Relaxed structures: CoAg

A uniaxial stress strained CoAg along [0001]. Positive strain is tensile. Indices refer to the conventional cell of the ordered crystal (R-3m). On the cubic axes of the simpler crystal in which Co and Ag aren't told apart, [0001] is of the type <111>. The atoms and the rest of the lattice relaxed, so that the only stress is the imposed one.

CoAg (R-3m), +0.75% uniaxial strain along [0001], spin-polarized, relaxed in PBEsol (VASP):
{"group": "R-3m", "cell": {"a": 2.666, "c": 13.423}, "sites": [["Ag", "3b", 0, 0, 0.5], ["Co", "3a", 0, 0, 0]]}

CoAg (R-3m), +1.5% uniaxial strain along [0001], spin-polarized, relaxed in PBEsol (VASP):
{"group": "R-3m", "cell": {"a": 2.662, "c": 13.523}, "sites": [["Ag", "3b", 0, 0, 0.5], ["Co", "3a", 0, 0, 0]]}

CoAg (R-3m), +2.25% uniaxial strain along [0001], spin-polarized, relaxed in PBEsol (VASP):
{"group": "R-3m", "cell": {"a": 2.658, "c": 13.623}, "sites": [["Ag", "3b", 0, 0, 0.5], ["Co", "3a", 0, 0, 0]]}

CoAg (R-3m), +2.25% uniaxial strain along [0001], spin-polarized, relaxed in LDA (our DFT code):
{"group": "R-3m", "cell": {"a": 2.628, "c": 13.405}, "sites": [["Ag", "3b", 0, 0, 0.5], ["Co", "3a", 0, 0, 0]]}

CoAg (R-3m), +2.25% uniaxial strain along [0001], other dimensions held, spin-polarized, relaxed in PBEsol (VASP):
{"group": "R-3m", "cell": {"a": 2.67, "c": 13.623}, "sites": [["Ag", "3b", 0, 0, 0.5], ["Co", "3a", 0, 0, 0]]}
